Relaxed structures: Ti2Ni

In Ti2Ni, one Ti atom in 16 (14-fold site) was replaced by Mg, Pb or Bi. All runs used one cell of 24 atoms, in which the atoms and the lattice relaxed.

Ti2Ni (Fd-3m), relaxed in optPBE-vdW (VASP):
{"group": "Fd-3m", "origin": 2, "cell": {"a": 11.296}, "sites": [["Ni", "32e", 0.0347, 0.0347, 0.2153], ["Ti", "16c", 0, 0, 0], ["Ti", "48f", 0.0614, 0.375, 0.875]]}

Mg substituting for Ti (14-fold site) in Ti2Ni (Fd-3m), 1 in 16, relaxed in r2SCAN (our DFT code):
{"group": "Imm2", "cell": {"a": 7.981, "b": 7.999, "c": 11.15}, "sites": [["Mg", "2b", 0, 0.5, 0.5595], ["Ni", "4c", 0.1725, 0.5, 0.3406], ["Ni", "4c", 0.1907, 0, 0.4093], ["Ni", "4d", 0, 0.1699, 0.5959], ["Ni", "4d", 0, 0.3097, 0.1597], ["Ti", "2a", 0, 0, 0.1854], ["Ti", "2a", 0, 0, 0.8149], ["Ti", "2b", 0, 0.5, 0.9334], ["Ti", "4c", 0.2428, 0.5, 0.1269], ["Ti", "4d", 0, 0.2406, 0.3786], ["Ti", "8e", 0.185, 0.1869, 0.9987], ["Ti", "8e", 0.1854, 0.3135, 0.7475]]}

Mg substituting for Ti (14-fold site) in Ti2Ni (Fd-3m), 1 in 16, relaxed in PBEsol (our DFT code):
{"group": "Imm2", "cell": {"a": 7.914, "b": 7.934, "c": 11.071}, "sites": [["Mg", "2b", 0, 0.5, 0.9388], ["Ni", "4c", 0.1664, 0, 0.4087], ["Ni", "4c", 0.1832, 0.5, 0.3387], ["Ni", "4d", 0, 0.1818, 0.5883], ["Ni", "4d", 0, 0.3283, 0.1612], ["Ti", "2a", 0, 0, 0.1847], ["Ti", "2a", 0, 0, 0.8147], ["Ti", "2b", 0, 0.5, 0.5653], ["Ti", "4c", 0.2445, 0, 0.6234], ["Ti", "4d", 0, 0.2555, 0.3736], ["Ti", "8e", 0.1876, 0.3132, 0.7511], ["Ti", "8e", 0.1882, 0.1858, 0.001]]}

Mg substituting for Ti (14-fold site) in Ti2Ni (Fd-3m), 1 in 16, relaxed in optPBE-vdW (VASP):
{"group": "Imm2", "cell": {"a": 8.032, "b": 8.039, "c": 11.209}, "sites": [["Mg", "2b", 0, 0.5, 0.9397], ["Ni", "4c", 0.1708, 0, 0.4058], ["Ni", "4c", 0.1861, 0.5, 0.3399], ["Ni", "4d", 0, 0.1864, 0.5903], ["Ni", "4d", 0, 0.326, 0.1593], ["Ti", "2a", 0, 0, 0.1837], ["Ti", "2a", 0, 0, 0.8154], ["Ti", "2b", 0, 0.5, 0.5667], ["Ti", "4c", 0.243, 0, 0.6226], ["Ti", "4d", 0, 0.2555, 0.3735], ["Ti", "8e", 0.1867, 0.3142, 0.7518], ["Ti", "8e", 0.1871, 0.1847, 0.0011]]}

Mg substituting for Ti (14-fold site) in Ti2Ni (Fd-3m), 1 in 16, relaxed in HSE06 (our DFT code):
{"group": "Imm2", "cell": {"a": 7.943, "b": 8.016, "c": 11.128}, "sites": [["Mg", "2b", 0, 0.5, 0.4413], ["Ni", "4c", 0.1766, 0.5, 0.658], ["Ni", "4c", 0.1923, 0, 0.5934], ["Ni", "4d", 0, 0.1762, 0.4011], ["Ni", "4d", 0, 0.3066, 0.8424], ["Ti", "2a", 0, 0, 0.1849], ["Ti", "2a", 0, 0, 0.8149], ["Ti", "2b", 0, 0.5, 0.0677], ["Ti", "4c", 0.2444, 0.5, 0.8736], ["Ti", "4d", 0, 0.2396, 0.6208], ["Ti", "8e", 0.1827, 0.1869, 0.0001], ["Ti", "8e", 0.1835, 0.315, 0.253]]}

Pb substituting for Ti (14-fold site) in Ti2Ni (Fd-3m), 1 in 16, relaxed in r2SCAN (our DFT code):
{"group": "Imm2", "cell": {"a": 7.992, "b": 8.027, "c": 11.196}, "sites": [["Ni", "4c", 0.1636, 0, 0.5949], ["Ni", "4c", 0.1915, 0.5, 0.6592], ["Ni", "4d", 0, 0.1895, 0.4122], ["Ni", "4d", 0, 0.324, 0.838], ["Pb", "2b", 0, 0.5, 0.0575], ["Ti", "2a", 0, 0, 0.1855], ["Ti", "2a", 0, 0, 0.8125], ["Ti", "2b", 0, 0.5, 0.4377], ["Ti", "4c", 0.2371, 0, 0.3747], ["Ti", "4d", 0, 0.2595, 0.629], ["Ti", "8e", 0.1862, 0.3132, 0.2492], ["Ti", "8e", 0.187, 0.184, 0.9985]]}

Pb substituting for Ti (14-fold site) in Ti2Ni (Fd-3m), 1 in 16, relaxed in PBEsol (our DFT code):
{"group": "Imm2", "cell": {"a": 7.905, "b": 7.985, "c": 11.127}, "sites": [["Ni", "4c", 0.1604, 0, 0.4091], ["Ni", "4c", 0.1864, 0.5, 0.3394], ["Ni", "4d", 0, 0.1853, 0.5861], ["Ni", "4d", 0, 0.3263, 0.1638], ["Pb", "2b", 0, 0.5, 0.9399], ["Ti", "2a", 0, 0, 0.1872], ["Ti", "2a", 0, 0, 0.8143], ["Ti", "2b", 0, 0.5, 0.5613], ["Ti", "4c", 0.2395, 0, 0.6261], ["Ti", "4d", 0, 0.2585, 0.3718], ["Ti", "8e", 0.1871, 0.3119, 0.7499], ["Ti", "8e", 0.1871, 0.1846, 0.0013]]}

Pb substituting for Ti (14-fold site) in Ti2Ni (Fd-3m), 1 in 16, relaxed in optPBE-vdW (VASP):
{"group": "Imm2", "cell": {"a": 8.037, "b": 8.087, "c": 11.267}, "sites": [["Ni", "4c", 0.1616, 0, 0.4063], ["Ni", "4c", 0.1895, 0.5, 0.3404], ["Ni", "4d", 0, 0.1877, 0.5878], ["Ni", "4d", 0, 0.3225, 0.1625], ["Pb", "2b", 0, 0.5, 0.9399], ["Ti", "2a", 0, 0, 0.1867], ["Ti", "2a", 0, 0, 0.8145], ["Ti", "2b", 0, 0.5, 0.5628], ["Ti", "4c", 0.2389, 0, 0.6257], ["Ti", "4d", 0, 0.2596, 0.372], ["Ti", "8e", 0.1867, 0.183, 0.0016], ["Ti", "8e", 0.187, 0.3125, 0.75]]}

Pb substituting for Ti (14-fold site) in Ti2Ni (Fd-3m), 1 in 16, relaxed in HSE06 (our DFT code):
{"group": "Imm2", "cell": {"a": 7.971, "b": 8.016, "c": 11.192}, "sites": [["Ni", "4c", 0.1694, 0, 0.5996], ["Ni", "4c", 0.1935, 0.5, 0.6581], ["Ni", "4d", 0, 0.1934, 0.4106], ["Ni", "4d", 0, 0.3165, 0.8417], ["Pb", "2b", 0, 0.5, 0.0517], ["Ti", "2a", 0, 0, 0.1841], ["Ti", "2a", 0, 0, 0.8131], ["Ti", "2b", 0, 0.5, 0.4359], ["Ti", "4c", 0.2345, 0, 0.3738], ["Ti", "4d", 0, 0.2597, 0.6299], ["Ti", "8e", 0.1844, 0.3158, 0.2479], ["Ti", "8e", 0.1859, 0.183, 0.9991]]}

Bi substituting for Ti (14-fold site) in Ti2Ni (Fd-3m), 1 in 16, relaxed in r2SCAN (our DFT code):
{"group": "Imm2", "cell": {"a": 7.988, "b": 8.036, "c": 11.216}, "sites": [["Bi", "2b", 0, 0.5, 0.9432], ["Ni", "4c", 0.1644, 0, 0.4052], ["Ni", "4c", 0.1905, 0.5, 0.341], ["Ni", "4d", 0, 0.188, 0.5869], ["Ni", "4d", 0, 0.324, 0.1629], ["Ti", "2a", 0, 0, 0.1882], ["Ti", "2a", 0, 0, 0.8151], ["Ti", "2b", 0, 0.5, 0.5604], ["Ti", "4c", 0.2363, 0, 0.6273], ["Ti", "4d", 0, 0.2589, 0.3708], ["Ti", "8e", 0.1866, 0.3122, 0.7497], ["Ti", "8e", 0.1874, 0.1839, 0.0015]]}

Bi substituting for Ti (14-fold site) in Ti2Ni (Fd-3m), 1 in 16, relaxed in PBEsol (our DFT code):
{"group": "Imm2", "cell": {"a": 7.91, "b": 7.987, "c": 11.144}, "sites": [["Bi", "2b", 0, 0.5, 0.94], ["Ni", "4c", 0.1614, 0, 0.4088], ["Ni", "4c", 0.1859, 0.5, 0.3396], ["Ni", "4d", 0, 0.1842, 0.5856], ["Ni", "4d", 0, 0.3264, 0.1649], ["Ti", "2a", 0, 0, 0.188], ["Ti", "2a", 0, 0, 0.8145], ["Ti", "2b", 0, 0.5, 0.5597], ["Ti", "4c", 0.2388, 0, 0.6274], ["Ti", "4d", 0, 0.2582, 0.3718], ["Ti", "8e", 0.1873, 0.1842, 0.0015], ["Ti", "8e", 0.1876, 0.311, 0.7489]]}

Bi substituting for Ti (14-fold site) in Ti2Ni (Fd-3m), 1 in 16, relaxed in optPBE-vdW (VASP):
{"group": "Imm2", "cell": {"a": 8.039, "b": 8.089, "c": 11.293}, "sites": [["Bi", "2b", 0, 0.5, 0.9402], ["Ni", "4c", 0.1621, 0, 0.406], ["Ni", "4c", 0.1893, 0.5, 0.3405], ["Ni", "4d", 0, 0.1865, 0.587], ["Ni", "4d", 0, 0.3226, 0.1638], ["Ti", "2a", 0, 0, 0.1879], ["Ti", "2a", 0, 0, 0.8148], ["Ti", "2b", 0, 0.5, 0.561], ["Ti", "4c", 0.2381, 0, 0.6272], ["Ti", "4d", 0, 0.2596, 0.3719], ["Ti", "8e", 0.1869, 0.1825, 0.0019], ["Ti", "8e", 0.1873, 0.3116, 0.7489]]}

Bi substituting for Ti (14-fold site) in Ti2Ni (Fd-3m), 1 in 16, relaxed in HSE06 (our DFT code):
{"group": "Imm2", "cell": {"a": 7.973, "b": 8.017, "c": 11.202}, "sites": [["Bi", "2b", 0, 0.5, 0.9485], ["Ni", "4c", 0.1693, 0, 0.4009], ["Ni", "4c", 0.1928, 0.5, 0.3421], ["Ni", "4d", 0, 0.1909, 0.5878], ["Ni", "4d", 0, 0.3189, 0.1598], ["Ti", "2a", 0, 0, 0.1875], ["Ti", "2a", 0, 0, 0.8164], ["Ti", "2b", 0, 0.5, 0.5621], ["Ti", "4c", 0.2336, 0, 0.6285], ["Ti", "4d", 0, 0.2591, 0.37], ["Ti", "8e", 0.1846, 0.3144, 0.7506], ["Ti", "8e", 0.1871, 0.1829, 0.0013]]}
